Relaxed structures: SiS

In SiS, a fraction x of the Si atoms was replaced by Ge. Every composition used one cell of 8 atoms with 4 of these sites, and the atoms and the lattice relaxed.

SiS (Cmc21), relaxed in vdW-DF3-opt2 (Quantum ESPRESSO):
{"group": "Cmc2_1", "cell": {"a": 3.328, "b": 13.356, "c": 3.945}, "sites": [["S", "4a", 0, 0.3472, 0.0292], ["Si", "4a", 0, 0.0492, 0.4861]]}

SiS (Cmc21), relaxed in LDA (VASP):
{"group": "Cmc2_1", "cell": {"a": 3.29, "b": 13.03, "c": 3.913}, "sites": [["S", "4a", 0, 0.3451, 0.0212], ["Si", "4a", 0, 0.05, 0.4635]]}

Si3GeS4 (Cm), relaxed in rVV10 (our DFT code):
{"group": "Cm", "cell": {"a": 6.782, "b": 8.075, "c": 6.918, "beta": 104.19}, "sites": [["Ge", "2a", 0.2242, 0.5, 0.9107], ["S", "2a", 0.4118, 0, 0.6889], ["S", "2a", 0.4249, 0.5, 0.6882], ["S", "4b", 0.0729, 0.2506, 0.3071], ["Si", "2a", 0.2197, 0, 0.8953], ["Si", "4b", 0.2715, 0.2424, 0.1014]]}

Si3GeS4 (Cm), relaxed in vdW-DF3-opt2 (Quantum ESPRESSO):
{"group": "Cm", "cell": {"a": 6.716, "b": 8.006, "c": 6.887, "beta": 104.11}, "sites": [["Ge", "2a", 0.2242, 0.5, 0.911], ["S", "2a", 0.413, 0, 0.6882], ["S", "2a", 0.4233, 0.5, 0.6877], ["S", "4b", 0.0732, 0.2504, 0.308], ["Si", "2a", 0.2197, 0, 0.8951], ["Si", "4b", 0.2714, 0.243, 0.101]]}

Si3GeS4 (Cm), relaxed in LDA (CP2K):
{"group": "Cm", "cell": {"a": 6.621, "b": 7.885, "c": 6.686, "beta": 104.33}, "sites": [["Ge", "2a", 0.2236, 0.5, 0.9082], ["S", "2a", 0.4121, 0, 0.683], ["S", "2a", 0.4217, 0.5, 0.6825], ["S", "4b", 0.0746, 0.2503, 0.3136], ["Si", "2a", 0.2195, 0, 0.8946], ["Si", "4b", 0.2717, 0.2438, 0.1023]]}

SiGeS2 (Cm), relaxed in rVV10 (our DFT code):
{"group": "Cm", "cell": {"a": 13.37, "b": 3.423, "c": 4.102, "beta": 90.03}, "sites": [["Ge", "2a", 0.4518, 0.5, 0.5064], ["S", "2a", 0.1551, 0.5, 0.0087], ["S", "2a", 0.3405, 0, 0.5089], ["Si", "2a", 0.0526, 0, 0.0066]]}

SiGeS2 (started in Cm), relaxed in vdW-DF3-opt2 (Quantum ESPRESSO):
8
Lattice="4.054 3.3861 -0.0069 4.0543 -3.3864 -0.0059 0.0105 1.6941 -6.6535" pbc="T T T"
Ge 2.117 1.695 -6.017
Ge 6.171 1.695 -6.023
S 2.01 0.002 -4.54
S 6.064 0.001 -4.546
S 4.049 -1.694 -2.071
S 4.049 1.692 -2.071
Si 4.133 -0.001 -0.699
Si 4.132 3.385 -0.699

SiGeS2 (started in Cm), relaxed in LDA (VASP):
8
Lattice="4.0194 3.3444 0.0043 4.0195 -3.3445 0.0046 -0.0071 1.6725 -6.4662" pbc="T T T"
Ge 2.015 1.673 -5.831
Ge 6.035 1.673 -5.827
S 2.052 0 -4.366
S 6.072 0 -4.361
S 4.066 -1.672 -2.044
S 4.066 1.672 -2.044
Si 4.034 0 -0.678
Si 4.034 3.344 -0.679

SiGe3S4 (Cm), relaxed in rVV10 (our DFT code):
{"group": "Cm", "cell": {"a": 6.931, "b": 8.381, "c": 6.869, "beta": 104.62}, "sites": [["Ge", "2a", 0.0192, 0.5, 0.0944], ["Ge", "4b", 0.4711, 0.2594, 0.8994], ["S", "2a", 0.3191, 0, 0.3187], ["S", "2a", 0.3323, 0.5, 0.3177], ["S", "4b", 0.1655, 0.251, 0.6775], ["Si", "2a", 0.0255, 0, 0.1154]]}

SiGe3S4 (Cm), relaxed in vdW-DF3-opt2 (Quantum ESPRESSO):
{"group": "Cm", "cell": {"a": 6.844, "b": 8.251, "c": 6.849, "beta": 104.45}, "sites": [["Ge", "2a", 0.4735, 0, 0.9068], ["Ge", "4b", 0.0208, 0.2414, 0.0995], ["S", "2a", 0.1619, 0, 0.6832], ["S", "2a", 0.1724, 0.5, 0.6826], ["S", "4b", 0.3262, 0.2495, 0.321], ["Si", "2a", 0.4676, 0.5, 0.8864]]}

SiGe3S4 (Cm), relaxed in LDA (CP2K):
{"group": "Cm", "cell": {"a": 6.734, "b": 8.08, "c": 6.63, "beta": 104.71}, "sites": [["Ge", "2a", 0.4724, 0, 0.9032], ["Ge", "4b", 0.0215, 0.2429, 0.1014], ["S", "2a", 0.1605, 0, 0.6774], ["S", "2a", 0.1704, 0.5, 0.6766], ["S", "4b", 0.3278, 0.2495, 0.3265], ["Si", "2a", 0.4675, 0.5, 0.8871]]}

GeS (P21/m), relaxed in rVV10 (our DFT code):
{"group": "P2_1/m", "cell": {"a": 3.502, "b": 4.287, "c": 6.83, "beta": 104.84}, "sites": [["Ge", "2e", 0.0527, 0.25, 0.1055], ["S", "2e", 0.3362, 0.75, 0.6722]]}

GeS (P21/m), relaxed in vdW-DF3-opt2 (Quantum ESPRESSO):
{"group": "P2_1/m", "cell": {"a": 3.453, "b": 4.204, "c": 6.811, "beta": 104.68}, "sites": [["Ge", "2e", 0.0522, 0.25, 0.1039], ["S", "2e", 0.3369, 0.75, 0.6741]]}

GeS (P21/m), relaxed in LDA (VASP):
{"group": "P2_1/m", "cell": {"a": 3.408, "b": 4.144, "c": 6.587, "beta": 104.98}, "sites": [["Ge", "2e", 0.0528, 0.25, 0.1055], ["S", "2e", 0.3336, 0.75, 0.6671]]}

GeS (started in P21/m), relaxed in r2SCAN+D3(BJ) (our DFT code):
{"group": "Cmcm", "cell": {"a": 3.427, "b": 13.51, "c": 4.143}, "sites": [["Ge", "4c", 0, 0.0501, 0.25], ["S", "4c", 0, 0.3434, 0.75]]}

GeS (started in P21/m), relaxed in HSE06+D3(BJ) (our DFT code):
{"group": "Cmcm", "cell": {"a": 3.415, "b": 13.207, "c": 4.095}, "sites": [["Ge", "4c", 0, 0.0513, 0.25], ["S", "4c", 0, 0.3403, 0.75]]}
